Relaxed structures: La4CoCl5

Films of La4CoCl5 were cut with (010) or (100) faces. Each has the bulk's composition, and bare surfaces. Indices refer to the conventional cell of the ordered crystal (C2/m). The in-plane lattice was held at the bulk's, and all atoms relaxed.

La4CoCl5 (C2/m), relaxed in HSE06:
{"group": "C2/m", "cell": {"a": 17.662, "b": 4.441, "c": 8.716, "beta": 107.83}, "sites": [["Cl", "2c", 0, 0, 0.5], ["Cl", "4i", 0.167, 0.5, 0.8681], ["Cl", "4i", 0.1734, 0.5, 0.3124], ["Co", "2a", 0, 0, 0], ["La", "4i", 0.0055, 0.5, 0.2371], ["La", "4i", 0.1418, 0, 0.079]]}

The (010) surface of La4CoCl5 (C2/m), 8.7 Å film, relaxed in r2SCAN:
40
Lattice="16.2532 0.1207 0 -1.0295 8.4863 0 0 0 19.5505" pbc="T T F"
Cl 2.289 2.646 6.241
Cl 12.934 5.962 6.241
Cl 13.099 1.426 6.346
Cl 2.124 7.181 6.346
La 15.732 2.269 6.582
La 5.481 3.591 6.591
La 9.742 5.016 6.591
La -0.508 6.338 6.582
Cl 8.127 0.06 6.968
Co 7.612 4.304 6.987
Co 0 0 8.14
La 2.36 0.606 8.397
La 12.863 8.001 8.397
Cl -0.515 4.243 8.535
La 8.275 2.285 8.734
La 6.948 6.322 8.734
Cl 10.9 3.372 8.776
Cl 4.324 5.235 8.776
Cl 5.34 1.68 8.88
Cl 9.884 6.927 8.88
Cl 2.272 2.624 10.671
Cl 12.952 5.984 10.671
Cl 12.965 1.052 10.774
La 15.59 2.14 10.817
La -0.366 6.467 10.817
Cl 2.259 7.555 10.774
Cl 8.127 0.06 11.016
La 5.252 3.698 11.154
La 9.972 4.909 11.154
Co 7.612 4.304 11.411
Co 0 0 12.563
Cl -0.515 4.243 12.583
La 2.13 0.713 12.959
La 8.133 2.155 12.969
La 7.091 6.452 12.969
La 13.093 7.894 12.959
Cl 10.766 2.998 13.204
Cl 4.458 5.609 13.204
Cl 5.322 1.658 13.309
Cl 9.901 6.949 13.309

The (010) surface of La4CoCl5 (C2/m), 8.7 Å film, relaxed in PBEsol:
40
Lattice="16.1587 0.0032 0 -1.0834 8.2812 0 0 0 19.5505" pbc="T T F"
Cl 2.294 2.615 6.249
Cl 12.782 5.67 6.249
Cl 13.071 1.256 6.309
Cl 2.005 7.028 6.309
La 15.661 2.12 6.573
La -0.585 6.164 6.573
La 5.398 3.376 6.718
La 9.677 4.908 6.718
Cl 8.079 0.002 7.073
Co 7.538 4.142 7.094
Co 0 0 8.149
La 2.39 0.615 8.365
La 12.685 7.669 8.365
Cl -0.542 4.141 8.528
Cl 10.803 3.252 8.795
Cl 4.272 5.032 8.795
La 8.213 2.176 8.861
La 6.863 6.108 8.861
Cl 5.321 1.551 8.959
Cl 9.755 6.734 8.959
Cl 2.217 2.591 10.592
Cl 12.858 5.693 10.592
La 15.484 1.969 10.69
La -0.408 6.315 10.69
Cl 12.893 0.893 10.755
Cl 2.182 7.391 10.755
Cl 8.079 0.002 11.023
La 5.148 3.527 11.185
La 9.928 4.757 11.185
Co 7.538 4.142 11.401
Co 0 0 12.456
Cl -0.542 4.141 12.477
La 2.14 0.766 12.833
La 12.936 7.518 12.833
La 8.036 2.025 12.977
La 7.04 6.259 12.977
Cl 10.626 2.889 13.242
Cl 4.45 5.395 13.242
Cl 5.244 1.528 13.302
Cl 9.831 6.757 13.302

The (010) surface of La4CoCl5 (C2/m), 8.7 Å film, relaxed in HSE06:
40
Lattice="17.1107 -0.505 0 -1.4114 8.6021 0 0 0 19.5505" pbc="T T F"
Cl 2.432 2.477 6.297
Cl 13.267 5.62 6.297
Cl 14.07 0.998 6.373
Cl 1.63 7.099 6.373
La 16.738 1.643 6.595
La 5.662 3.601 6.583
La 10.037 4.496 6.583
La -1.038 6.454 6.595
Cl 8.555 -0.253 7.011
Co 7.85 4.049 6.965
Co 0 0 8.172
La 2.387 0.431 8.428
Cl -0.706 4.301 8.446
La 13.312 7.666 8.428
La 8.293 1.983 8.709
La 7.407 6.114 8.709
Cl 5.381 1.61 8.808
Cl 11.02 2.808 8.814
Cl 4.68 5.289 8.814
Cl 10.318 6.487 8.808
Cl 13.941 0.735 10.737
Cl 2.469 2.439 10.743
Cl 13.231 5.658 10.743
Cl 1.759 7.362 10.737
La 16.668 1.561 10.842
La -0.968 6.536 10.842
Cl 8.555 -0.253 11.105
La 5.462 3.617 11.123
La 10.237 4.48 11.123
Co 7.85 4.049 11.379
Cl -0.706 4.301 12.54
Co 0 0 12.585
La 2.188 0.447 12.968
La 8.223 1.9 12.956
La 7.477 6.197 12.956
La 13.512 7.65 12.968
Cl 10.891 2.545 13.177
Cl 4.809 5.552 13.177
Cl 5.418 1.572 13.253
Cl 10.282 6.526 13.253

The (100) surface of La4CoCl5 (C2/m), 16.0 Å film, relaxed in r2SCAN:
20
Lattice="8.5481 0 0 0 4.4642 0 0 0 27.1783" pbc="T T F"
Cl 3.961 0 6.425
Cl 7.712 0 6.995
La 5.776 2.232 7.228
La 3.359 0 9.214
Cl 1.124 2.232 9.577
Co 5.387 2.232 9.553
La 7.431 0 9.874
La 5.032 2.232 11.906
Cl 3.033 0 12.126
Cl 6.82 0 12.656
Cl 0.676 2.232 14.522
Cl 4.463 2.232 15.052
La 2.464 0 15.272
La 0.065 2.232 17.304
Co 2.109 0 17.625
Cl 6.372 0 17.602
La 4.137 2.232 17.964
La 1.72 0 19.95
Cl 8.333 2.232 20.183
Cl 3.535 2.232 20.754

The (100) surface of La4CoCl5 (C2/m), 16.0 Å film, relaxed in PBEsol:
20
Lattice="8.3517 0 0 0 4.3674 0 0 0 27.1783" pbc="T T F"
Cl 3.871 0 6.486
Cl 7.565 0 7.109
La 5.654 2.184 7.284
La 3.218 0 9.237
Cl 1.054 2.184 9.624
Co 5.225 2.184 9.593
La 7.242 0 9.961
La 4.826 2.184 11.985
Cl 2.863 0 12.107
Cl 6.598 0 12.701
Cl 0.726 2.184 14.478
Cl 4.461 2.184 15.072
La 2.498 0 15.193
La 0.082 2.184 17.217
Co 2.099 0 17.586
Cl 6.269 0 17.554
La 4.106 2.184 17.941
La 1.67 0 19.894
Cl 8.111 2.184 20.069
Cl 3.453 2.184 20.692
